Relaxed structures: KMgH3

One point defect at a time was put into KMgH3: H vacancy; Mg vacancy. The perfect cell has 40 atoms. Its lattice was held, and the atoms relaxed.

KMgH3 (Pm-3m), relaxed in PBE+D3 (SIESTA):
{"group": "Pm-3m", "cell": {"a": 4.018}, "sites": [["H", "3c", 0, 0.5, 0.5], ["K", "1a", 0, 0, 0], ["Mg", "1b", 0.5, 0.5, 0.5]]}

A neutral H vacancy in KMgH3 (Pm-3m), 40-atom cell, spin-polarized, relaxed in PBEsol (Quantum ESPRESSO):
{"group": "P4/mmm", "cell": {"a": 7.938, "c": 7.938}, "sites": [["H", "1b", 0, 0, 0.5], ["H", "1c", 0.5, 0.5, 0], ["H", "1d", 0.5, 0.5, 0.5], ["H", "2e", 0, 0.5, 0.5], ["H", "2f", 0, 0.5, 0], ["H", "8s", 0, 0.2498, 0.2481], ["H", "8t", 0.2502, 0.5, 0.2503], ["K", "4j", 0.2534, 0.2534, 0], ["K", "4k", 0.2502, 0.2502, 0.5], ["Mg", "2g", 0, 0, 0.2507], ["Mg", "2h", 0.5, 0.5, 0.2508], ["Mg", "4i", 0, 0.5, 0.2499]]}

A neutral H vacancy in KMgH3 (Pm-3m), 40-atom cell, spin-polarized, relaxed in PBE+D3 (SIESTA) (doubtful):
{"group": "P4/mmm", "cell": {"a": 8.035, "c": 8.035}, "sites": [["H", "1b", 0, 0, 0.5], ["H", "1c", 0.5, 0.5, 0], ["H", "1d", 0.5, 0.5, 0.5], ["H", "2e", 0, 0.5, 0.5], ["H", "2f", 0, 0.5, 0], ["H", "8s", 0, 0.2497, 0.247], ["H", "8t", 0.2503, 0.5, 0.2503], ["K", "4j", 0.2533, 0.2533, 0], ["K", "4k", 0.2511, 0.2511, 0.5], ["Mg", "2g", 0, 0, 0.2515], ["Mg", "2h", 0.5, 0.5, 0.2502], ["Mg", "4i", 0, 0.5, 0.2497]]}

A neutral Mg vacancy in KMgH3 (Pm-3m), 40-atom cell, spin-polarized, relaxed in PBEsol (Quantum ESPRESSO):
{"group": "Pm-3m", "cell": {"a": 7.938}, "sites": [["H", "6e", 0, 0, 0.2657], ["H", "6f", 0.2502, 0.5, 0.5], ["H", "12h", 0, 0.2526, 0.5], ["K", "8g", 0.2437, 0.2437, 0.2437], ["Mg", "1b", 0.5, 0.5, 0.5], ["Mg", "3c", 0, 0.5, 0.5], ["Mg", "3d", 0, 0, 0.5]]}

A neutral Mg vacancy in KMgH3 (Pm-3m), 40-atom cell, spin-polarized, relaxed in PBE+D3 (SIESTA):
{"group": "Pm-3m", "cell": {"a": 8.035}, "sites": [["H", "6e", 0, 0, 0.2686], ["H", "6f", 0.2502, 0.5, 0.5], ["H", "12h", 0, 0.2532, 0.5], ["K", "8g", 0.2419, 0.2419, 0.2419], ["Mg", "1b", 0.5, 0.5, 0.5], ["Mg", "3c", 0, 0.5, 0.5], ["Mg", "3d", 0, 0, 0.5]]}
